Tetragonal YPdMgGe2 from first principles

YPdMgGe2 was modelled from YPdZnGe2 (I-4m2) by replacing Zn by Mg.

The geometry is from r2SCAN (500 eV cutoff) under symmetry constraints. Values from the hybrid HSE06, PBEsol and the machine-learned potential MACE-MPA-0 follow a separate relaxation.

Computing times, on virtual CPUs of a shared AMD EPYC server
Method | k-points | One run
r2SCAN | 10×10×10 | 72 s on 1 CPU
PBEsol | 10×10×10 | 43 s on 1 CPU
r2SCAN+SOC | 10×10×10 | 2.4 min on 1 CPU
HSE06 | 8×8×8 | 47 s on 6 CPUs
MACE-MPA-0 | n/a | under 1 s on 1 CPU
One run is the wall time to compute the 5-atom cell from scratch, at fixed geometry with those k-points, plus any analysis of its bands, orbitals and charges, which differs between methods.

HSE06 tends to make a metal's bands too wide and its moments too large, so a GGA is often nearer to measurement. The density of states is a broadened average over interpolated bands, and can be 20% or more from the value at the Fermi level itself.

Formation energy (eV/atom): r2SCAN gives −0.770, HSE06 gives −0.824, PBEsol gives −0.757, MACE-MPA-0 gives −0.712
Volume per atom (Å³): r2SCAN gives 18.83, HSE06 gives 18.82, PBEsol gives 18.43, MACE-MPA-0 gives 19.09
Bulk modulus (GPa): HSE06 gives 95, PBEsol gives 98, MACE-MPA-0 gives 89
Density of states at E_F (states/eV per atom): r2SCAN gives 0.21, HSE06 gives 0.18, PBEsol gives 0.21
Shear modulus (GPa): HSE06 gives 55, PBEsol gives 54, MACE-MPA-0 gives 39
Debye temperature from elasticity (K): HSE06 gives 363, PBEsol gives 359, MACE-MPA-0 gives 310

It has no band gap in r2SCAN, and the states at the Fermi level are mainly Ge p and Y d. It has none in HSE06 either.

At 0 K, r2SCAN finds no imaginary vibration at the zone centre.

The crystal is tetragonal (I-4m2). Its primitive cell in JSON:
{"lattice_angstrom": [[0.0, -4.0923, 0.0], [-4.0923, 0.0, 0.0], [2.0461, -2.0461, -5.6222]], "species": ["Mg", "Ge", "Ge", "Y", "Pd"], "fractional": [[0.75, 0.75, 0.5], [0.3925, 0.6075, 0.2149], [0.6075, 0.3925, 0.7851], [0.0, 0.0, 0.0], [0.25, 0.25, 0.5]]}